Computed properties of C8H6I4 (P-1)

This crystal was derived from C8H6Br4 (P-1) by replacing Br by I.

The geometry is from r2SCAN+D3(BJ) (our DFT code, 500 eV cutoff) under symmetry constraints. Single-point runs followed with the hybrid HSE06+D3(BJ) (our DFT code). Values from rVV10 (our DFT code) follow a separate relaxation.

Computing times, on virtual CPUs of a shared AMD EPYC server
Method | k-points | One run
r2SCAN+D3(BJ) (our DFT code) | 5×3×3 | 68 s on 1 CPU
r2SCAN+D3(BJ) (VASP) | 5×3×3 | not given
rVV10 (our DFT code) | 5×3×3 | 46 s on 1 CPU
r2SCAN+D4 (our DFT code) | 5×3×3 | 53 s on 1 CPU
PBE0 (Quantum ESPRESSO) | 3×2×2 | not given
HSE06+D3(BJ) (our DFT code) | 4×3×3 | 40 s on 4 CPUs
HSE06+BSE (VASP) | 6×4×3 | not given
One run is the wall time to compute the 18-atom cell from scratch, at fixed geometry with those k-points, plus any analysis of its bands, orbitals and charges, which differs between methods. Semilocal runs correct the energies, forces and stresses of HSE06+D3(BJ) (our DFT code) for a coarse k-mesh, and a single run's time leaves them out. The time of a method with +BSE in its name includes its semilocal bands and screening, but not the run whose gap it borrows.

Spin-orbit coupling is left out of the properties listed below, though the crystal holds I. The formation energy's elemental references include diamond-cubic C and the I2 molecule. The HSE06+D3(BJ) k-mesh is coarse, which can put its gap about 0.05 eV off.

{"space_group": "P-1 (No. 2)", "abc_angstrom": [4.441, 7.737, 9.257], "angles": [73.54, 83.55, 84.88], "sites": [["H", "2i", 0.2677, 0.789, 0.3545], ["H", "2i", 0.1265, 0.2203, 0.4502], ["H", "2i", 0.1307, 0.3924, 0.2735], ["C", "2i", 0.2614, 0.5914, 0.5696], ["C", "2i", 0.3968, 0.427, 0.6505], ["C", "2i", 0.3705, 0.662, 0.4182], ["C", "2i", 0.0099, 0.692, 0.6347], ["I", "2i", 0.2503, 0.3068, 0.8786], ["I", "2i", 0.8218, 0.1191, 0.2587]]}

Method | Band gap (eV) | Formation energy (eV/atom) | Volume per atom (Å³) | Bulk modulus (GPa)
r2SCAN+D3(BJ) | 2.65 | −0.049 | 16.81 | n/a
HSE06+D3(BJ) | 3.34 | n/a | n/a | n/a
rVV10 | 2.20 | −0.097 | 16.52 | 14

In r2SCAN+D3(BJ) the gap is indirect; the valence edge is mainly I p and C p; the conduction edge is mainly C p and I p. The machine-learned potential SevenNet-0+D3(BJ) has no result, as it relaxes the crystal to another structure. Excitons were added by the Bethe-Salpeter equation (HSE06+BSE, in VASP), on r2SCAN bands moved rigidly to the gap of HSE06+D3(BJ). In tests, such excitons' binding energies lay 10 to 90% above those of published calculations. The ions are held still. In a polar crystal their screening weakens the real binding, at times severalfold if it is well under 1 eV. The equation's k-mesh and limited bands can put its refractive index 5% off, or 10% near the absorption edge. HSE06's gap is often 1 to 3 eV too narrow in a wide-gap crystal, and about 1 eV in a thin film, which puts the excitons too low by as much, and an index up to 15% too high. In HSE06+BSE, the lowest direct exciton's binding energy is 0.78 eV, the lowest bright exciton's energy is 2.68 eV and the mean refractive index at 589 nm is 2.33. The binding energy counts from the smallest direct gap, and that exciton is bright.

At 0 K, rVV10 finds no imaginary vibration at the zone centre.